Relaxed structures: CdZn4O5

In CdZn4O5, every Zn atom was replaced by Mg or Cu. Each began in the structure of CdZn4O5, and the atoms and the lattice relaxed within its symmetry.

CdZn4O5 (I4/mmm), unstable to distortion according to a learned potential, relaxed in r2SCAN (VASP):
{"group": "I4/mmm", "cell": {"a": 3.127, "c": 21.684}, "sites": [["Cd", "2a", 0, 0, 0], ["O", "2b", 0, 0, 0.5], ["O", "4e", 0, 0, 0.1083], ["O", "4e", 0, 0, 0.2977], ["Zn", "4e", 0, 0, 0.2029], ["Zn", "4e", 0, 0, 0.3932]]}

CdZn4O5 (I4/mmm), unstable to distortion according to a learned potential, relaxed in PBEsol (VASP):
{"group": "I4/mmm", "cell": {"a": 3.12, "c": 21.665}, "sites": [["Cd", "2a", 0, 0, 0], ["O", "2b", 0, 0, 0.5], ["O", "4e", 0, 0, 0.108], ["O", "4e", 0, 0, 0.2979], ["Zn", "4e", 0, 0, 0.2027], ["Zn", "4e", 0, 0, 0.3937]]}

CdMg4O5 (I4/mmm), relaxed in r2SCAN (VASP):
{"group": "I4/mmm", "cell": {"a": 3.08, "c": 21.676}, "sites": [["Cd", "2a", 0, 0, 0], ["Mg", "4e", 0, 0, 0.2029], ["Mg", "4e", 0, 0, 0.3933], ["O", "2b", 0, 0, 0.5], ["O", "4e", 0, 0, 0.1086], ["O", "4e", 0, 0, 0.2977]]}

CdCu4O5 (I4/mmm), unstable to distortion according to a learned potential, relaxed in PBEsol (VASP):
{"group": "I4/mmm", "cell": {"a": 3.088, "c": 21.156}, "sites": [["Cd", "2a", 0, 0, 0], ["Cu", "4e", 0, 0, 0.2029], ["Cu", "4e", 0, 0, 0.3929], ["O", "2b", 0, 0, 0.5], ["O", "4e", 0, 0, 0.1119], ["O", "4e", 0, 0, 0.2944]]}
